Crystal record: Ag4SrP2 (R-3m)

Ag4SrP2 was modelled from Li4SrP2 (R-3m) by replacing Li by Ag.

The geometry is from PBEsol (Quantum ESPRESSO, 50 Ry cutoff) under symmetry constraints. Values from the machine-learned potential MACE-MPA-0 and LDA (VASP) follow a separate relaxation.

Computing times, on virtual CPUs of a shared server
Method | k-points | One run
PBEsol (Quantum ESPRESSO) | 8×8×8 | 2.1 min on 8 CPUs
LDA (VASP) | 8×8×8 | not given
MACE-MPA-0 | n/a | under 1 s on 1 CPU
One run is the wall time to compute the 7-atom cell from scratch, at fixed geometry with those k-points, plus any analysis of its bands, orbitals and charges, which differs between methods.

A machine-learned potential finds that this structure, once disturbed, distorts and gains at least 8 meV per atom. The density of states is a broadened average over interpolated bands, and can be 20% or more from the value at the Fermi level itself. The formation energy's elemental references include orthorhombic P.

data_Ag4SrP2
_symmetry_space_group_name_H-M 'R-3m'
_symmetry_Int_Tables_number 166
_cell_length_a 4.417
_cell_length_b 4.417
_cell_length_c 23.672
_cell_angle_alpha 90
_cell_angle_beta 90
_cell_angle_gamma 120
loop_
_atom_site_label
_atom_site_fract_x
_atom_site_fract_y
_atom_site_fract_z
Ag1 0 0 0.4272
Ag2 0 0 0.1458
P1 0 0 0.2547
Sr1 0 0 0

At 0 K, MACE-MPA-0 finds it unstable, with imaginary vibration in a supercell of 28 atoms (down to 28i cm⁻¹).

Property | PBEsol | MACE-MPA-0 | LDA
Formation energy (eV/atom) | −0.301 | −0.269 | −0.314
Volume per atom (Å³) | 19.04 | 20.16 | 18.43
Bulk modulus (GPa) | n/a | 65 | n/a
Density of states at E_F (states/eV per atom) | 0.12 | n/a | 0.13

It has no band gap in PBEsol.